Relaxed structures: Ga2B3N3P2

In Ga2B3N3P2, every P atom was replaced by As or Sb. Each began in the structure of Ga2B3N3P2, and the atoms and the lattice relaxed within its symmetry.

Ga2B3N3As2 (Cm), held on the lattice of Ga2B3N3P2, relaxed in PBE (VASP):
{"group": "Cm", "cell": {"a": 9.888, "b": 3.116, "c": 7.596, "beta": 116.46}, "sites": [["As", "2a", 0.1141, 0.5, 0.6795], ["As", "2a", 0.329, 0.5, 0.4916], ["B", "2a", 0.0014, 0, 0.9894], ["B", "2a", 0.2317, 0, 0.8404], ["B", "2a", 0.4095, 0, 0.6765], ["Ga", "2a", 0.0655, 0.5, 0.3457], ["Ga", "2a", 0.2834, 0.5, 0.1594], ["N", "2a", 0.1726, 0, 0.014], ["N", "2a", 0.4062, 0, 0.8757], ["N", "2a", 0.4865, 0.5, 0.1778]]}
